Relaxed structures: HfZr3C4

In HfZr3C4, one Zr atom in 12 (site 2 of 2) was replaced by Sc or W. All runs used one cell of 32 atoms, in which the atoms and the lattice relaxed.

Sc substituting for Zr (site 2 of 2) in HfZr3C4 (P4/mmm), 1 in 12, relaxed in PBEsol (VASP):
{"group": "I4mm", "cell": {"a": 6.578, "c": 18.61}, "sites": [["C", "2a", 0, 0, 0.0001], ["C", "2a", 0, 0, 0.2494], ["C", "2a", 0, 0, 0.5004], ["C", "2a", 0, 0, 0.7499], ["C", "4b", 0, 0.5, 0.2502], ["C", "4b", 0, 0.5, 0.4999], ["C", "8c", 0.2492, 0.2492, 0.876], ["C", "8c", 0.25, 0.25, 0.624], ["Hf", "8c", 0.2493, 0.2493, 0.4996], ["Sc", "2a", 0, 0, 0.3756], ["Zr", "2a", 0, 0, 0.1243], ["Zr", "2a", 0, 0, 0.6245], ["Zr", "2a", 0, 0, 0.8757], ["Zr", "4b", 0, 0.5, 0.1244], ["Zr", "4b", 0, 0.5, 0.3756], ["Zr", "8c", 0.2494, 0.2494, 0.2504]]}

W substituting for Zr (site 2 of 2) in HfZr3C4 (P4/mmm), 1 in 12, relaxed in PBEsol (VASP):
{"group": "I4mm", "cell": {"a": 6.545, "c": 18.526}, "sites": [["C", "2a", 0, 0, 0.2551], ["C", "2a", 0, 0, 0.4954], ["C", "2a", 0, 0, 0.7503], ["C", "2a", 0, 0, 0.9998], ["C", "4b", 0, 0.5, 0.2506], ["C", "4b", 0, 0.5, 0.4992], ["C", "8c", 0.2416, 0.2416, 0.3759], ["C", "8c", 0.25, 0.25, 0.124], ["Hf", "8c", 0.2498, 0.2498, 0.4997], ["W", "2a", 0, 0, 0.3756], ["Zr", "2a", 0, 0, 0.1253], ["Zr", "2a", 0, 0, 0.6233], ["Zr", "2a", 0, 0, 0.8755], ["Zr", "4b", 0, 0.5, 0.1245], ["Zr", "4b", 0, 0.5, 0.3756], ["Zr", "8c", 0.2497, 0.2497, 0.2504]]}
